Relaxed structures: Fe3Ga

In Fe3Ga, one Fe atom in 18 was replaced by Mg, Si or Pd. All runs used one cell of 24 atoms, in which the atoms and the lattice relaxed.

Mg substituting for Fe in Fe3Ga (P63/mmc), 1 in 18, spin-polarized, relaxed in r2SCAN:
24
Lattice="2.5769 4.5781 4.2516 5.1355 0 -4.2404 -2.5769 4.5781 -4.2516" pbc="T T T"
Fe 1.345 3.896 -5.325
Fe 3.781 3.896 -5.287
Fe 2.563 6.151 -5.306
Fe 3.921 0.695 -3.198
Ga -0.005 3.023 -3.186
Fe 2.548 3.042 -3.184
Ga 5.08 3.047 -3.184
Fe -1.385 5.21 -3.183
Fe 1.376 5.21 -3.189
Fe 3.782 5.273 -3.163
Ga 2.623 7.625 -3.177
Fe 5.155 7.62 -3.177
Fe 0.025 1.54 -1.072
Ga 2.586 1.51 -1.117
Fe 1.306 3.903 -1.071
Fe 3.817 3.922 -1.079
Ga 5.14 6.143 -1.054
Fe 6.463 3.922 -1.03
Ga -0.018 6.089 -1.003
Fe 2.543 6.118 -1.048
Fe 1.262 8.481 -1.049
Mg 2.572 2.97 1.066
Fe 1.319 5.294 1.078
Fe 3.825 5.294 1.054

Mg substituting for Fe in Fe3Ga (P63/mmc), 1 in 18, spin-polarized, relaxed in PBEsol:
24
Lattice="2.554 4.4422 4.1398 5.1163 0 -4.1448 -2.554 4.4422 -4.1398" pbc="T T T"
Fe 1.344 3.737 -5.175
Fe 3.776 3.737 -5.182
Fe 2.56 5.895 -5.178
Fe 3.897 0.715 -3.122
Ga 0.002 2.939 -3.106
Fe 2.542 3.012 -3.121
Ga 5.055 2.973 -3.119
Fe -1.356 5.11 -3.104
Fe 1.36 5.11 -3.108
Fe 3.777 5.157 -3.095
Ga 2.619 7.415 -3.099
Fe 5.132 7.454 -3.096
Ga 2.57 1.456 -1.102
Fe 1.3 3.747 -1.062
Fe 3.803 3.759 -1.068
Fe 0.02 1.428 -1.033
Fe 6.425 3.759 -1.009
Ga -0.012 5.898 -0.97
Fe 2.538 5.87 -1.039
Ga 5.114 5.94 -1.039
Fe 1.258 8.19 -1.011
Mg 2.556 2.947 1.034
Fe 3.826 5.182 1.013
Fe 1.286 5.182 1.055

Si substituting for Fe in Fe3Ga (P63/mmc), 1 in 18, spin-polarized, relaxed in r2SCAN:
24
Lattice="2.5978 4.4544 4.2226 5.2168 0 -4.2357 -2.5978 4.4544 -4.2226" pbc="T T T"
Fe 1.335 3.725 -5.278
Fe 3.892 3.725 -5.298
Fe 2.614 5.83 -5.288
Fe 3.985 0.698 -3.228
Ga 0.005 2.997 -3.17
Ga 5.137 2.966 -3.168
Fe 2.546 3.081 -3.184
Fe -1.318 5.24 -3.19
Fe 1.329 5.24 -3.151
Ga 2.688 7.42 -3.186
Fe 5.279 7.536 -3.17
Fe 3.84 5.153 -3.125
Ga 2.609 1.443 -1.158
Fe 0.012 1.454 -1.05
Fe 6.537 3.708 -1.098
Fe 2.597 5.909 -1.067
Ga 5.211 5.944 -1.066
Fe 1.208 8.194 -1.126
Fe 1.4 3.74 -0.992
Fe 3.886 3.708 -1.033
Ga 0 5.897 -0.96
Fe 3.83 5.155 0.997
Si 2.603 2.989 1.052
Fe 1.377 5.155 1.108

Si substituting for Fe in Fe3Ga (P63/mmc), 1 in 18, spin-polarized, relaxed in PBEsol:
24
Lattice="2.565 4.3583 4.1209 5.129 0 -4.1203 -2.565 4.3583 -4.1209" pbc="T T T"
Fe 3.792 3.646 -5.159
Fe 2.564 5.743 -5.151
Fe 1.336 3.646 -5.142
Fe 3.918 0.695 -3.123
Ga 0 2.924 -3.091
Ga 5.046 2.919 -3.084
Fe 2.517 2.976 -3.093
Fe -1.296 5.133 -3.107
Fe 1.296 5.133 -3.074
Fe 3.775 5.053 -3.057
Ga 2.647 7.277 -3.096
Fe 5.177 7.334 -3.087
Ga 2.566 1.401 -1.099
Fe 6.466 3.624 -1.064
Fe 1.226 7.99 -1.054
Fe 0.005 1.399 -1.025
Fe 1.338 3.632 -1.006
Fe 3.792 3.624 -0.995
Ga -0.001 5.759 -0.962
Fe 2.559 5.757 -1.036
Ga 5.129 5.789 -1.03
Si 2.565 3.017 1.03
Fe 1.32 5.063 1.048
Fe 3.81 5.063 1.013

Pd substituting for Fe in Fe3Ga (P63/mmc), 1 in 18, spin-polarized, relaxed in r2SCAN:
24
Lattice="2.5814 4.5469 4.2531 5.1368 0 -4.237 -2.5814 4.5469 -4.2531" pbc="T T T"
Fe 1.328 3.859 -5.335
Fe 3.796 3.859 -5.273
Fe 2.562 6.054 -5.304
Fe 3.904 0.708 -3.187
Ga -0.006 3.033 -3.186
Fe 2.58 3.046 -3.186
Ga 5.146 3.014 -3.185
Fe -1.395 5.193 -3.172
Fe 1.382 5.193 -3.2
Fe 3.801 5.255 -3.169
Ga 2.56 7.561 -3.171
Fe 5.125 7.593 -3.17
Fe -0.009 1.5 -1.091
Ga 2.573 1.519 -1.08
Fe 1.325 3.872 -1.091
Fe 3.829 3.86 -1.09
Ga 5.143 6.091 -1.051
Fe 6.458 3.86 -1.012
Fe 2.577 6.047 -1.028
Ga -0.005 6.066 -1.039
Fe 1.243 8.419 -1.027
Pd 2.575 2.931 1.067
Fe 1.343 5.296 1.07
Fe 3.807 5.296 1.064

Pd substituting for Fe in Fe3Ga (P63/mmc), 1 in 18, spin-polarized, relaxed in PBEsol:
24
Lattice="2.5555 4.4541 4.1458 5.1035 0 -4.1412 -2.5555 4.4541 -4.1458" pbc="T T T"
Fe 1.323 3.748 -5.188
Fe 3.776 3.748 -5.17
Fe 2.55 5.89 -5.179
Fe 3.882 0.718 -3.105
Ga -0.002 2.969 -3.108
Fe 2.549 3.011 -3.114
Ga 5.092 2.971 -3.113
Fe -1.376 5.115 -3.103
Fe 1.372 5.115 -3.113
Fe 3.774 5.172 -3.106
Ga 2.563 7.425 -3.099
Fe 5.106 7.465 -3.098
Ga 2.56 1.476 -1.064
Fe 1.303 3.763 -1.07
Fe 3.804 3.768 -1.072
Fe 0.001 1.431 -1.041
Fe 6.407 3.768 -0.994
Ga -0.008 5.93 -1.006
Fe 2.551 5.885 -1.03
Ga 5.105 5.957 -1.033
Fe 1.248 8.217 -1.001
Pd 2.554 2.915 1.038
Fe 1.313 5.22 1.036
Fe 3.794 5.22 1.039
